Relaxed structures: Sc2CuGa2

Films of Sc2CuGa2 with (010) faces were cut to different thicknesses. Each has the bulk's composition, and bare surfaces. Indices refer to the conventional cell of the ordered crystal (C2/m). The in-plane lattice was held at the bulk's, and all atoms relaxed.

Sc2CuGa2 (C2/m), relaxed in PBEsol:
{"group": "C2/m", "cell": {"a": 9.871, "b": 4.101, "c": 9.655, "beta": 116.92}, "sites": [["Cu", "4i", 0.2224, 0.5, 0.3446], ["Ga", "4i", 0.0269, 0.5, 0.8825], ["Ga", "4i", 0.1443, 0.5, 0.5671], ["Sc", "4i", 0.0117, 0, 0.3314], ["Sc", "4i", 0.1803, 0, 0.1035]]}

The (010) surface of Sc2CuGa2 (C2/m), 4.1 Å film, relaxed in r2SCAN:
20
Lattice="9.7603 0.0034 0 -4.5159 8.8476 0 0 0 15.0504" pbc="T T F"
Ga 4.843 1.371 6.283
Ga 0.401 7.481 6.283
Ga 8.527 0.151 6.635
Cu 2.392 2.064 6.568
Cu 2.852 6.787 6.568
Ga -3.283 8.7 6.635
Sc 7.316 2.652 6.681
Sc 4.224 4.259 6.71
Sc 1.02 4.592 6.71
Sc -2.072 6.199 6.681
Sc 3.278 0.168 8.341
Sc 1.966 8.683 8.341
Sc 0.186 1.775 8.369
Ga -1.025 4.276 8.415
Ga 6.269 4.575 8.415
Sc 5.058 7.076 8.369
Cu 5.11 2.364 8.482
Cu 0.135 6.487 8.482
Ga 2.659 3.057 8.767
Ga 2.585 5.794 8.767

The (010) surface of Sc2CuGa2 (C2/m), 4.1 Å film, relaxed in PBEsol:
20
Lattice="9.6555 0.0005 0 -4.47 8.8008 0 0 0 15.0504" pbc="T T F"
Ga 4.824 1.375 6.291
Ga 0.362 7.426 6.291
Ga 8.409 0.147 6.489
Cu 2.376 2.067 6.529
Cu 2.809 6.735 6.529
Ga -3.223 8.654 6.489
Sc 7.25 2.675 6.775
Sc 4.198 4.255 6.755
Sc 0.987 4.546 6.755
Sc -2.064 6.126 6.775
Sc 3.222 0.146 8.295
Sc 0.171 1.726 8.275
Sc 5.015 7.076 8.275
Sc 1.963 8.656 8.295
Cu 5.044 2.334 8.521
Cu 0.141 6.467 8.521
Ga -0.988 4.254 8.561
Ga 6.174 4.548 8.561
Ga 2.597 3.026 8.759
Ga 2.589 5.776 8.759

The (010) surface of Sc2CuGa2 (C2/m), 6.2 Å film, relaxed in r2SCAN:
30
Lattice="9.7603 0.0034 0 -4.5159 8.8476 0 0 0 17.1007" pbc="T T F"
Ga 4.719 1.309 6.269
Ga 0.525 7.542 6.269
Cu 2.342 2.036 6.49
Cu 2.902 6.815 6.49
Ga 8.513 0.131 6.568
Sc 4.256 4.229 6.56
Sc 0.988 4.622 6.56
Ga -3.269 8.72 6.568
Sc 7.217 2.656 6.79
Sc -1.972 6.195 6.79
Sc 3.225 0.077 8.55
Sc 0.093 1.65 8.55
Cu 5.048 2.362 8.55
Ga 2.557 3.152 8.55
Ga -0.956 4.222 8.55
Ga 6.201 4.629 8.55
Ga 2.687 5.699 8.55
Cu 0.196 6.489 8.55
Sc 5.152 7.201 8.55
Sc 2.02 8.774 8.55
Sc 7.217 2.656 10.311
Sc -1.972 6.195 10.311
Ga 8.513 0.131 10.533
Sc 4.256 4.229 10.54
Sc 0.988 4.622 10.54
Ga -3.269 8.72 10.533
Cu 2.342 2.036 10.61
Cu 2.902 6.815 10.61
Ga 4.719 1.309 10.832
Ga 0.525 7.542 10.832

The (010) surface of Sc2CuGa2 (C2/m), 6.2 Å film, relaxed in PBEsol:
30
Lattice="9.6555 0.0005 0 -4.47 8.8008 0 0 0 17.1007" pbc="T T F"
Ga 4.674 1.307 6.282
Ga 0.511 7.494 6.282
Cu 2.31 2.045 6.483
Cu 2.876 6.756 6.483
Ga 8.404 0.118 6.568
Sc 4.208 4.222 6.559
Sc 0.978 4.58 6.559
Ga -3.219 8.683 6.568
Sc 7.146 2.643 6.83
Sc -1.961 6.159 6.83
Sc 3.199 0.078 8.55
Sc 0.093 1.639 8.55
Cu 4.983 2.351 8.55
Ga 2.529 3.139 8.55
Ga -0.925 4.203 8.55
Ga 6.111 4.598 8.55
Ga 2.657 5.662 8.55
Cu 0.202 6.451 8.55
Sc 5.092 7.162 8.55
Sc 1.987 8.723 8.55
Sc 7.146 2.643 10.271
Sc -1.961 6.159 10.271
Ga 8.404 0.118 10.533
Sc 4.208 4.222 10.542
Sc 0.978 4.58 10.542
Ga -3.219 8.683 10.533
Cu 2.31 2.045 10.618
Cu 2.876 6.756 10.618
Ga 4.674 1.307 10.819
Ga 0.511 7.494 10.819

The (010) surface of Sc2CuGa2 (C2/m), 8.2 Å film, relaxed in r2SCAN:
40
Lattice="9.7603 0.0034 0 -4.5159 8.8476 0 0 0 19.1511" pbc="T T F"
Ga 4.718 1.312 6.251
Ga 0.526 7.539 6.251
Cu 2.34 1.981 6.532
Sc 4.241 4.186 6.544
Sc 1.003 4.665 6.544
Cu 2.905 6.87 6.532
Ga 8.55 0.182 6.736
Ga -3.306 8.669 6.736
Sc 7.2 2.636 6.757
Sc -1.956 6.215 6.757
Ga -0.96 4.214 8.429
Ga 6.205 4.637 8.429
Cu 5.091 2.402 8.507
Ga 2.587 3.151 8.541
Ga 2.658 5.7 8.541
Cu 0.153 6.449 8.507
Sc 3.224 0.128 8.568
Sc 2.02 8.723 8.568
Sc 0.163 1.662 8.695
Sc 5.081 7.189 8.695
Sc 7.339 2.765 10.457
Sc -2.095 6.086 10.457
Ga 4.915 1.276 10.61
Cu 2.411 2.025 10.644
Sc 4.278 4.299 10.583
Sc 0.966 4.552 10.583
Cu 2.833 6.826 10.644
Ga 0.329 7.575 10.61
Ga 8.462 0.213 10.722
Ga -3.218 8.638 10.722
Sc 0.302 1.791 12.394
Ga -1.048 4.245 12.416
Ga 6.292 4.606 12.416
Sc 4.942 7.06 12.394
Sc 3.261 0.241 12.607
Cu 5.163 2.446 12.619
Cu 0.082 6.405 12.619
Sc 1.984 8.61 12.607
Ga 2.784 3.115 12.9
Ga 2.46 5.736 12.9

The (010) surface of Sc2CuGa2 (C2/m), 8.2 Å film, relaxed in PBEsol:
40
Lattice="9.6555 0.0005 0 -4.47 8.8008 0 0 0 19.1511" pbc="T T F"
Ga 4.679 1.316 6.277
Ga 0.506 7.485 6.277
Cu 2.303 1.987 6.526
Cu 2.883 6.814 6.526
Sc 4.206 4.198 6.559
Sc 0.98 4.604 6.559
Ga 8.437 0.178 6.703
Ga -3.251 8.623 6.703
Sc 7.132 2.655 6.795
Sc -1.947 6.146 6.795
Cu 5.031 2.396 8.52
Ga 2.564 3.136 8.549
Ga -0.937 4.188 8.483
Ga 6.122 4.614 8.483
Ga 2.622 5.665 8.549
Cu 0.155 6.406 8.52
Sc 3.193 0.108 8.559
Sc 1.993 8.694 8.559
Sc 0.157 1.646 8.665
Sc 5.028 7.156 8.665
Sc 7.263 2.755 10.486
Sc -2.078 6.046 10.486
Ga 4.857 1.265 10.602
Cu 2.39 2.005 10.631
Sc 4.228 4.293 10.592
Sc 0.958 4.508 10.592
Cu 2.796 6.796 10.631
Ga 0.329 7.536 10.602
Ga 8.357 0.213 10.668
Ga -3.172 8.588 10.668
Sc 0.288 1.746 12.356
Ga -1.016 4.223 12.448
Ga 6.202 4.579 12.448
Sc 4.897 7.055 12.356
Sc 3.215 0.203 12.592
Cu 5.118 2.414 12.625
Cu 0.068 6.388 12.625
Sc 1.971 8.598 12.592
Ga 2.741 3.085 12.874
Ga 2.444 5.716 12.874
